Sc3NbCo4 (P4/mmm)

This crystal was built from Sc3TaCo4 (P4/mmm) by replacing Ta by Nb.

Structure relaxed by r2SCAN in the program VASP. Also run on that structure: BEEF-vdW (VASP). Relaxed separately: PBEsol (VASP) and the machine-learned potential SevenNet-0.

Computing times, on virtual CPUs of a shared Intel Xeon server
Method | k-points | One run
r2SCAN (VASP) | 11×11×3 | not given
r2SCAN (GPAW) | 11×11×3 | 5.1 min on 8 CPUs
PBEsol (VASP) | 11×11×3 | not given
BEEF-vdW (VASP) | 11×11×3 | not given
SevenNet-0 | n/a | under 1 s on 1 CPU
PBEsol+DMFT (w2dynamics) | 12×12×4 | not given
One run is the wall time to compute the 8-atom cell from scratch, at fixed geometry with those k-points, plus any analysis of its bands, orbitals and charges, which differs between methods. DMFT's k-points and times are for primitive cells, which can have fewer atoms, and one run covers its bands and all the iterations of its loop.

r2SCAN tends to overstate a metal's moments. BEEF-vdW is a GGA with nonlocal correlation for dispersion forces, fitted with surface chemistry in mind. The density of states is a broadened average over interpolated bands, and can be 20% or more from the value at the Fermi level itself. The spins were started parallel, and another order may lie lower.

data_Sc3NbCo4
_symmetry_space_group_name_H-M 'P4/mmm'
_symmetry_Int_Tables_number 123
_cell_length_a 3.122
_cell_length_b 3.122
_cell_length_c 12.604
_cell_angle_alpha 90
_cell_angle_beta 90
_cell_angle_gamma 90
loop_
_atom_site_label
_atom_site_fract_x
_atom_site_fract_y
_atom_site_fract_z
Sc1 0 0 0
Sc2 0 0 0.2488
Co1 0.5 0.5 0.1271
Co2 0.5 0.5 0.387
Nb1 0 0 0.5

Formation energy (eV/atom): r2SCAN gives −0.298, PBEsol gives −0.293, SevenNet-0 gives −0.366
Spin moment per atom (μB): r2SCAN gives 0.30, PBEsol gives 0.20, BEEF-vdW gives 0.29
Volume per atom (Å³): r2SCAN gives 15.36, PBEsol gives 14.52, SevenNet-0 gives 15.06
Bulk modulus (GPa): SevenNet-0 gives 145
Density of states at E_F (states/eV per atom): r2SCAN gives 0.49, PBEsol gives 0.80, BEEF-vdW gives 0.63

It has no band gap in r2SCAN. Dynamical mean-field theory (PBEsol+DMFT in w2dynamics; U = 7.3 eV and J = 0.88 eV on Co d; U = 3 eV and J = 0.48 eV on Nb d) describes the paramagnet at 600 K. Such results depend on U and J. The paramagnet is a Fermi liquid. It has a mass enhancement of 1.7 and no large unscreened d moment.

At 0 K, SevenNet-0 finds it unstable, with imaginary vibration in a supercell of 32 atoms (down to 65i cm⁻¹).